Relaxed structures: TaCu

Films of TaCu with (10-10) faces were cut to different thicknesses. Each has the bulk's composition, and bare surfaces. Indices refer to the conventional cell of the ordered crystal (R-3m). On the cubic axes of the simpler crystal in which Ta and Cu aren't told apart, (10-10) is of the type {211}. The in-plane lattice was held at the bulk's, and all atoms relaxed.

The (10-10) surface of TaCu (R-3m), 4.0 Å film, relaxed in PBE (VASP):
10
Lattice="13.8793 0 0 0 2.8013 0 0 0 16.232" pbc="T T F"
Cu 2.279 1.401 6.71
Ta 9.332 1.401 6.809
Ta 4.627 0 7.262
Cu 11.647 0 7.393
Ta 0 1.401 8.116
Cu 6.94 1.401 8.116
Cu 2.232 0 8.839
Ta 9.253 0 8.97
Ta 4.547 1.401 9.423
Cu 11.6 1.401 9.522

The (10-10) surface of TaCu (R-3m), 4.8 Å film, relaxed in PBE (VASP):
12
Lattice="13.8793 0 0 0 2.8013 0 0 0 17.04" pbc="T T F"
Cu 2.663 1.401 6.515
Ta 9.369 1.401 7.277
Ta 4.815 0 7.42
Cu 11.664 0 7.446
Ta 0.094 1.401 7.544
Cu 6.98 1.401 8.357
Cu 2.273 0 8.683
Ta 9.159 0 9.496
Ta 4.438 1.401 9.62
Cu 11.468 1.401 9.594
Ta 13.763 0 9.763
Cu 6.59 0 10.525

The (10-10) surface of TaCu (R-3m), 5.7 Å film, relaxed in PBE (VASP):
14
Lattice="13.8793 0 0 0 2.8013 0 0 0 17.848" pbc="T T F"
Ta 9.721 1.401 6.657
Cu 2.748 1.401 6.797
Cu 7.193 1.401 7.723
Ta 4.834 0 7.822
Cu 11.768 0 7.76
Ta 0.182 1.401 7.763
Cu 2.313 0 8.924
Ta 9.253 0 8.924
Ta 13.672 0 10.026
Cu 6.738 0 10.087
Ta 4.445 1.401 10.085
Cu 11.312 1.401 10.125
Cu 1.878 1.401 11.051
Ta 8.785 1.401 11.191

The (10-10) surface of TaCu (R-3m), 6.5 Å film, relaxed in PBE (VASP):
16
Lattice="13.8793 0 0 0 2.8013 0 0 0 18.656" pbc="T T F"
Ta 5.165 0 7.02
Cu 2.845 1.401 7.03
Ta 9.474 1.401 6.996
Cu 11.684 0 7.574
Ta 0.088 1.401 8.166
Cu 7.148 1.401 8.206
Cu 2.263 0 8.986
Ta 9.291 0 9.332
Ta 4.588 1.401 9.324
Cu 11.617 1.401 9.67
Cu 6.732 0 10.45
Ta 13.791 0 10.49
Cu 2.195 1.401 11.082
Cu 11.035 0 11.626
Ta 8.715 1.401 11.636
Ta 4.405 0 11.66
